Relaxed structures: SrLaAgSe3

Films of SrLaAgSe3 with (100) faces were cut to different thicknesses. Each has the bulk's composition, and bare surfaces. Indices refer to the conventional cell of the ordered crystal (P21/m). The in-plane lattice was held at the bulk's, and all atoms relaxed.

SrLaAgSe3 (P21/m), relaxed in PBEsol:
{"group": "P2_1/m", "cell": {"a": 7.796, "b": 4.247, "c": 9.872, "beta": 101.94}, "sites": [["Ag", "2e", 0.0801, 0.75, 0.0897], ["La", "2e", 0.2754, 0.25, 0.3584], ["Se", "2e", 0.0073, 0.75, 0.3361], ["Se", "2e", 0.2767, 0.25, 0.0496], ["Se", "2e", 0.4592, 0.25, 0.6545], ["Sr", "2e", 0.2792, 0.75, 0.8102]]}

SrLaAgSe3 (P21/m), relaxed in r2SCAN:
{"group": "P2_1/m", "cell": {"a": 7.991, "b": 4.286, "c": 10.205, "beta": 103.91}, "sites": [["Ag", "2e", 0.0877, 0.75, 0.0837], ["La", "2e", 0.2884, 0.25, 0.3481], ["Se", "2e", 0.0243, 0.75, 0.3267], ["Se", "2e", 0.2814, 0.25, 0.0444], ["Se", "2e", 0.4424, 0.25, 0.6482], ["Sr", "2e", 0.2737, 0.75, 0.8065]]}

The (100) surface of SrLaAgSe3 (P21/m), 7.6 Å film, relaxed in HSE06:
12
Lattice="4.285 0 0 0 10.2198 0 0 0 19.9777" pbc="T T F"
Se 3.214 2.994 6.569
Sr 1.071 1.172 7.71
Se 3.214 8.519 7.783
La 3.214 5.466 7.904
Ag 1.071 7.872 9.282
Se 1.071 5.217 9.796
Se 3.214 1.613 10.182
Ag 3.214 9.178 10.696
La 1.071 1.364 12.074
Se 1.071 8.531 12.195
Sr 3.214 5.658 12.268
Se 1.071 3.836 13.409

The (100) surface of SrLaAgSe3 (P21/m), 7.6 Å film, relaxed in PBEsol:
12
Lattice="4.2448 0 0 0 9.8896 0 0 0 19.9777" pbc="T T F"
Se 3.184 2.807 6.564
Sr 1.061 1.043 7.771
Se 3.184 8.248 7.845
La 3.184 5.227 7.935
Ag 1.061 7.567 9.34
Se 1.061 4.961 9.827
Se 3.184 1.649 10.151
Ag 3.184 8.933 10.638
La 1.061 1.383 12.043
Se 1.061 8.251 12.132
Sr 3.184 5.566 12.206
Se 1.061 3.802 13.414

The (100) surface of SrLaAgSe3 (P21/m), 7.6 Å film, relaxed in r2SCAN:
12
Lattice="4.2858 0 0 0 10.1961 0 0 0 19.9777" pbc="T T F"
Se 3.214 2.965 6.579
Sr 1.071 1.132 7.735
Se 3.214 8.527 7.776
La 3.214 5.452 7.876
Ag 1.071 7.874 9.294
Se 1.071 5.211 9.781
Se 3.214 1.603 10.196
Ag 3.214 9.137 10.684
La 1.071 1.362 12.102
Sr 3.214 5.683 12.243
Se 1.071 8.484 12.201
Se 1.071 3.85 13.399

The (100) surface of SrLaAgSe3 (P21/m), 15.3 Å film, relaxed in HSE06:
24
Lattice="4.285 0 0 0 10.2198 0 0 0 27.6048" pbc="T T F"
Se 3.214 3.127 6.479
Se 3.214 8.607 7.715
Sr 1.071 1.389 7.754
La 3.214 5.537 7.873
Ag 1.071 7.927 9.127
Se 1.071 5.316 9.779
Se 3.214 1.73 10.146
Ag 3.214 9.326 10.49
Se 1.071 8.569 12.084
La 1.071 1.412 12.166
Sr 3.214 6.222 12.174
Se 1.071 4.196 13.345
Se 3.214 0.939 14.26
La 3.214 3.724 15.438
Sr 1.071 9.133 15.431
Se 3.214 6.786 15.521
Ag 1.071 6.029 17.114
Se 1.071 3.405 17.458
Se 3.214 10.039 17.826
Ag 3.214 7.428 18.477
La 1.071 9.818 19.732
Sr 3.214 3.746 19.85
Se 1.071 6.748 19.889
Se 1.071 2.008 21.126

The (100) surface of SrLaAgSe3 (P21/m), 15.3 Å film, relaxed in PBEsol:
24
Lattice="4.2448 0 0 0 9.8896 0 0 0 27.6048" pbc="T T F"
Se 3.184 2.91 6.506
Sr 1.061 1.199 7.813
Se 3.184 8.299 7.816
La 3.184 5.262 7.953
Ag 1.061 7.606 9.253
Se 1.061 5.029 9.864
Se 3.184 1.726 10.135
Ag 3.184 9.029 10.522
La 1.061 1.399 12.138
Sr 3.184 5.978 12.146
Se 1.061 8.282 12.08
Se 1.061 4.095 13.41
Se 3.184 0.874 14.194
La 3.184 3.571 15.466
Se 3.184 6.577 15.525
Sr 1.061 8.881 15.459
Ag 1.061 5.83 17.082
Se 1.061 3.244 17.47
Se 3.184 9.83 17.741
Ag 3.184 7.253 18.352
La 1.061 9.598 19.652
Sr 3.184 3.771 19.791
Se 1.061 6.56 19.789
Se 1.061 2.06 21.099

The (100) surface of SrLaAgSe3 (P21/m), 15.3 Å film, relaxed in r2SCAN:
24
Lattice="4.2858 0 0 0 10.1961 0 0 0 27.6048" pbc="T T F"
Se 3.214 3.1 6.477
Sr 1.071 1.335 7.748
Se 3.214 8.615 7.699
La 3.214 5.526 7.842
Ag 1.071 7.936 9.141
Se 1.071 5.313 9.763
Se 3.214 1.717 10.135
Ag 3.214 9.282 10.486
Se 1.071 8.54 12.09
La 1.071 1.407 12.16
Sr 3.214 6.194 12.153
Se 1.071 4.191 13.343
Se 3.214 0.932 14.262
La 3.214 3.716 15.445
Se 3.214 6.78 15.514
Sr 1.071 9.126 15.452
Ag 1.071 6.038 17.118
Se 1.071 3.407 17.47
Se 3.214 10.007 17.841
Ag 3.214 7.383 18.464
La 1.071 9.793 19.763
Sr 3.214 3.789 19.857
Se 1.071 6.705 19.906
Se 1.071 2.023 21.127

The (100) surface of SrLaAgSe3 (P21/m), 22.9 Å film, relaxed in HSE06:
36
Lattice="4.285 0 0 0 10.2198 0 0 0 35.2319" pbc="T T F"
Se 3.214 3.235 6.414
Sr 1.071 1.496 7.689
Se 3.214 8.709 7.654
La 3.214 5.644 7.811
Ag 1.071 8.034 9.077
Se 1.071 5.418 9.718
Se 3.214 1.844 10.082
Ag 3.214 9.438 10.427
Se 1.071 8.683 12.019
La 1.071 1.513 12.099
Sr 3.214 6.343 12.104
Se 1.071 4.307 13.29
Se 3.214 1.055 14.196
La 3.214 3.815 15.371
Se 3.214 6.918 15.448
Sr 1.071 9.341 15.497
Ag 1.071 6.12 16.913
Se 1.071 3.534 17.416
Se 3.214 10.127 17.816
Ag 3.214 7.541 18.319
Sr 3.214 4.32 19.735
Se 1.071 6.743 19.784
La 1.071 9.846 19.861
Se 1.071 2.386 21.036
Se 3.214 9.353 21.942
La 3.214 1.928 23.133
Sr 1.071 7.317 23.128
Se 3.214 4.977 23.213
Ag 1.071 4.222 24.805
Se 1.071 1.597 25.15
Se 3.214 8.242 25.513
Ag 3.214 5.627 26.155
La 1.071 8.016 27.42
Sr 3.214 1.944 27.543
Se 1.071 4.951 27.578
Se 1.071 0.206 28.818

The (100) surface of SrLaAgSe3 (P21/m), 22.9 Å film, relaxed in PBEsol:
36
Lattice="4.2448 0 0 0 9.8896 0 0 0 35.2319" pbc="T T F"
Se 3.184 3.036 6.474
Sr 1.061 1.33 7.787
Se 3.184 8.427 7.781
La 3.184 5.392 7.911
Ag 1.061 7.73 9.222
Se 1.061 5.147 9.822
Se 3.184 1.849 10.113
Ag 3.184 9.15 10.488
Se 1.061 8.393 12.043
La 1.061 1.499 12.113
Sr 3.184 6.094 12.101
Se 1.061 4.206 13.382
Se 3.184 0.98 14.168
La 3.184 3.662 15.424
Se 3.184 6.693 15.492
Sr 1.061 9.062 15.543
Ag 1.061 5.902 16.96
Se 1.061 3.334 17.449
Se 3.184 9.885 17.783
Ag 3.184 7.317 18.271
Sr 3.184 4.157 19.689
Se 1.061 6.526 19.74
La 1.061 9.557 19.808
Se 1.061 2.349 21.064
Se 3.184 9.013 21.85
La 3.184 1.831 23.119
Sr 1.061 7.125 23.131
Se 3.184 4.826 23.189
Ag 1.061 4.069 24.744
Se 1.061 1.481 25.119
Se 3.184 8.072 25.41
Ag 3.184 5.489 26.01
La 1.061 7.827 27.321
Sr 3.184 1.999 27.445
Se 1.061 4.792 27.451
Se 1.061 0.294 28.758

The (100) surface of SrLaAgSe3 (P21/m), 22.9 Å film, relaxed in r2SCAN:
36
Lattice="4.2858 0 0 0 10.1961 0 0 0 35.2319" pbc="T T F"
Se 3.214 3.197 6.406
Se 3.214 8.708 7.629
Sr 1.071 1.429 7.674
La 3.214 5.622 7.774
Ag 1.071 8.034 9.08
Se 1.071 5.408 9.698
Se 3.214 1.821 10.061
Ag 3.214 9.386 10.416
Se 1.071 8.647 12.018
La 1.071 1.504 12.084
Sr 3.214 6.303 12.076
Se 1.071 4.296 13.283
Se 3.214 1.044 14.186
La 3.214 3.803 15.373
Se 3.214 6.902 15.434
Sr 1.071 9.316 15.491
Ag 1.071 6.126 16.93
Se 1.071 3.528 17.424
Se 3.214 10.101 17.808
Ag 3.214 7.503 18.302
Sr 3.214 4.312 19.741
Se 1.071 6.727 19.798
La 1.071 9.826 19.859
Se 1.071 2.388 21.045
Se 3.214 9.333 21.949
La 3.214 1.928 23.148
Se 3.214 4.982 23.214
Sr 1.071 7.325 23.156
Ag 1.071 4.242 24.816
Se 1.071 1.611 25.171
Se 3.214 8.221 25.534
Ag 3.214 5.594 26.152
La 1.071 8.006 27.458
Sr 3.214 2.003 27.558
Se 1.071 4.921 27.603
Se 1.071 0.235 28.826
